Relaxed structures: Ir4Sb4SeS3

In Ir4Sb4SeS3, every Ir atom was replaced by Co or Rh. Each began in the structure of Ir4Sb4SeS3, and the atoms and the lattice relaxed within its symmetry.

Co4Sb4SeS3 (R3), relaxed in PBEsol (VASP):
{"group": "R3", "cell": {"a": 8.228, "c": 9.989}, "sites": [["Co", "3a", 0, 0, 0.27], ["Co", "9b", 0.1491, 0.34, 0.5775], ["S", "9b", 0.0841, 0.4156, 0.0419], ["Sb", "3a", 0, 0, 0.615], ["Sb", "9b", 0.0843, 0.6708, 0.7936], ["Se", "3a", 0, 0, 0.8763]]}

Co4Sb4SeS3 (R3), relaxed in r2SCAN (VASP):
{"group": "R3", "cell": {"a": 8.322, "c": 10.133}, "sites": [["Co", "3a", 0, 0, 0.2661], ["Co", "9b", 0.1524, 0.3386, 0.5785], ["S", "9b", 0.0852, 0.4142, 0.0426], ["Sb", "3a", 0, 0, 0.6181], ["Sb", "9b", 0.0826, 0.6674, 0.7926], ["Se", "3a", 0, 0, 0.8745]]}

Rh4Sb4SeS3 (R3), relaxed in PBEsol (VASP):
{"group": "R3", "cell": {"a": 8.585, "c": 10.393}, "sites": [["Rh", "3a", 0, 0, 0.2637], ["Rh", "9b", 0.1543, 0.3375, 0.5793], ["S", "9b", 0.0878, 0.4123, 0.0434], ["Sb", "3a", 0, 0, 0.6218], ["Sb", "9b", 0.0045, 0.7513, 0.1248], ["Se", "3a", 0, 0, 0.8719]]}

Rh4Sb4SeS3 (R3), relaxed in r2SCAN (VASP):
{"group": "R3", "cell": {"a": 8.662, "c": 10.52}, "sites": [["Rh", "3a", 0, 0, 0.2601], ["Rh", "9b", 0.1577, 0.3362, 0.5804], ["S", "9b", 0.0881, 0.4114, 0.044], ["Sb", "3a", 0, 0, 0.6242], ["Sb", "9b", 0.0072, 0.7529, 0.124], ["Se", "3a", 0, 0, 0.8707]]}

Co4Sb4SeS3 (R3), held on the lattice of Ir4Sb4SeS3, relaxed in HSE06 (VASP):
{"group": "R3", "cell": {"a": 8.62, "c": 10.455}, "sites": [["Co", "3a", 0, 0, 0.263], ["Co", "9b", 0.1553, 0.3372, 0.5793], ["S", "9b", 0.0873, 0.4119, 0.0439], ["Sb", "3a", 0, 0, 0.6218], ["Sb", "9b", 0.0046, 0.7512, 0.1245], ["Se", "3a", 0, 0, 0.872]]}

Co4Sb4SeS3 (R3), held on the lattice of Ir4Sb4SeS3, relaxed in PBEsol (VASP):
{"group": "R3", "cell": {"a": 8.616, "c": 10.424}, "sites": [["Co", "3a", 0, 0, 0.2662], ["Co", "9b", 0.1522, 0.3379, 0.5784], ["S", "9b", 0.0849, 0.414, 0.0429], ["Sb", "3a", 0, 0, 0.6177], ["Sb", "9b", 0.0004, 0.7492, 0.1259], ["Se", "3a", 0, 0, 0.8747]]}

Co4Sb4SeS3 (R3), held on the lattice of Ir4Sb4SeS3, relaxed in r2SCAN (VASP):
{"group": "R3", "cell": {"a": 8.675, "c": 10.526}, "sites": [["Co", "3a", 0, 0, 0.262], ["Co", "9b", 0.156, 0.3364, 0.5796], ["S", "9b", 0.0864, 0.4125, 0.0437], ["Sb", "3a", 0, 0, 0.6212], ["Sb", "9b", 0.0041, 0.751, 0.1248], ["Se", "3a", 0, 0, 0.8727]]}
